Relaxed structures: Sc5Al2N7

One point defect at a time was put into Sc5Al2N7: N vacancy (site 2 of 4); Sc vacancy (site 2 of 3); Al-on-Sc antisite (site 3 of 3). The perfect cell has 42 atoms. Its lattice was held, and the atoms relaxed.

Sc5Al2N7 (C2/m), relaxed in PBEsol (VASP):
{"group": "C2/m", "cell": {"a": 10.217, "b": 3.081, "c": 9.345, "beta": 96.41}, "sites": [["Al", "4i", 0.0726, 0, 0.2848], ["N", "2c", 0, 0, 0.5], ["N", "4i", 0.0617, 0.5, 0.7803], ["N", "4i", 0.1432, 0, 0.0756], ["N", "4i", 0.206, 0.5, 0.353], ["Sc", "2b", 0, 0.5, 0], ["Sc", "4i", 0.142, 0.5, 0.5702], ["Sc", "4i", 0.2121, 0, 0.8548]]}

A neutral N vacancy (site 2 of 4) in Sc5Al2N7 (C2/m), 42-atom cell, relaxed in PBEsol (VASP):
41
Lattice="5.1085 -4.621 -0.0315 -5.1085 -4.621 0.0315 0.9856 0 -9.2927" pbc="T T T"
N 2.353 -6.154 -8.578
N -2.727 -4.621 -8.56
N 2.353 -3.088 -8.578
Sc -1.368 -6.219 -7.954
Sc 3.78 -4.621 -7.967
Sc -1.368 -3.023 -7.954
N 0.137 -7.699 -7.25
N 0.137 -1.543 -7.25
Al 1.501 -6.242 -6.605
Al -3.643 -4.621 -6.627
Al 1.501 -3 -6.605
N -2.348 -6.143 -5.999
N 2.734 -4.621 -6.032
N -2.348 -3.099 -5.999
Sc -0.872 -7.702 -5.293
Sc -0.872 -1.54 -5.293
Sc -0.891 -4.621 -5.24
N 0.522 -6.152 -4.717
N 0.522 -3.09 -4.717
N -4.609 -4.621 -4.62
Sc 1.873 -7.705 -3.988
Sc 1.888 -4.621 -4.019
Sc 1.873 -1.537 -3.988
N 3.357 -6.168 -3.297
N -1.745 -4.621 -3.271
N 3.357 -3.074 -3.297
Al 4.646 -4.621 -2.671
Al -0.481 -6.17 -2.605
Al -0.481 -3.072 -2.605
N 0.832 -7.694 -2.057
N 0.832 -1.548 -2.057
N 0.825 -4.621 -2.044
Sc 2.312 -6.158 -1.375
Sc 2.312 -3.084 -1.375
Sc -2.812 -4.621 -1.3
N -1.398 -6.158 -0.685
N 3.713 -4.621 -0.733
N -1.398 -3.084 -0.685
Sc -0.016 -7.704 -0.002
Sc 0.01 -4.621 -0.037
Sc -0.016 -1.538 -0.002

A neutral Sc vacancy (site 2 of 3) in Sc5Al2N7 (C2/m), 42-atom cell, spin-polarized, relaxed in PBEsol (VASP):
41
Lattice="5.1085 -4.621 -0.0315 -5.1085 -4.621 0.0315 0.9856 0 -9.2927" pbc="T T T"
Sc 0.982 -4.621 -9.276
N 2.383 -6.159 -8.626
N -2.745 -4.621 -8.555
N 2.383 -3.083 -8.626
Sc 3.785 -4.621 -7.996
Sc -1.34 -6.175 -7.919
Sc -1.34 -3.067 -7.919
N 0.125 -7.706 -7.244
N 0.125 -4.621 -7.22
N 0.125 -1.536 -7.244
Al -3.688 -4.621 -6.595
Al 1.396 -6.133 -6.536
Al 1.396 -3.109 -6.536
N 2.731 -4.621 -6.126
N -2.392 -6.163 -5.982
N -2.392 -3.079 -5.982
Sc -0.991 -7.754 -5.254
Sc -0.991 -1.488 -5.254
Sc -0.824 -4.621 -5.244
N 0.443 -6.235 -4.699
N 5.585 -4.621 -4.667
N 0.443 -3.007 -4.699
Sc 1.871 -7.656 -4.006
Sc 1.871 -1.586 -4.006
N 3.475 -6.259 -3.25
N -1.736 -4.621 -3.275
N 3.475 -2.983 -3.25
Al -0.379 -6.112 -2.722
Al 4.626 -4.621 -2.72
Al -0.379 -3.13 -2.722
N 0.894 -7.692 -2.046
N 0.798 -4.621 -1.997
N 0.894 -1.55 -2.046
Sc 2.321 -6.129 -1.455
Sc 2.321 -3.113 -1.455
Sc -2.773 -4.621 -1.335
N 3.745 -4.621 -0.756
N -1.4 -6.157 -0.636
N -1.4 -3.085 -0.636
Sc 0.008 -7.685 -0.008
Sc 0.008 -1.557 -0.008

A neutral Al-on-Sc antisite (site 3 of 3) in Sc5Al2N7 (C2/m), 42-atom cell, relaxed in PBEsol (VASP):
42
Lattice="5.1085 -4.621 -0.0315 -5.1085 -4.621 0.0315 0.9856 0 -9.2927" pbc="T T T"
N -2.69 -4.621 -8.665
N 2.372 -6.166 -8.605
N 2.372 -3.076 -8.605
Sc 3.79 -4.621 -7.97
Sc -1.33 -6.149 -7.947
Sc -1.33 -3.093 -7.947
N 0.143 -7.702 -7.252
N 0.143 -1.54 -7.252
N 0.134 -4.621 -7.243
Al 1.45 -6.166 -6.667
Al 1.45 -3.076 -6.667
Al -3.685 -4.621 -6.57
N -2.37 -6.156 -5.998
N 2.735 -4.621 -6.027
N -2.37 -3.086 -5.998
Sc -0.896 -7.696 -5.288
Sc -0.898 -4.621 -5.279
Sc -0.896 -1.546 -5.288
N 0.474 -6.16 -4.613
N -4.606 -4.621 -4.638
N 0.474 -3.082 -4.613
Sc 1.865 -7.71 -3.97
Sc 1.873 -4.621 -3.997
Sc 1.865 -1.532 -3.97
N 3.355 -6.164 -3.294
N 3.355 -3.078 -3.294
N -1.786 -4.621 -3.194
Al -0.483 -6.143 -2.639
Al 4.666 -4.621 -2.647
Al -0.483 -3.099 -2.639
N 0.888 -7.765 -2.026
N 0.854 -4.621 -2.04
N 0.888 -1.477 -2.026
Sc 2.31 -6.182 -1.364
Sc 2.31 -3.06 -1.364
Al -2.747 -4.621 -1.323
N -1.414 -6.121 -0.734
N 3.718 -4.621 -0.724
N -1.414 -3.121 -0.734
Sc 0.014 -7.712 -0.023
Sc -0.007 -4.621 -0.018
Sc 0.014 -1.53 -0.023
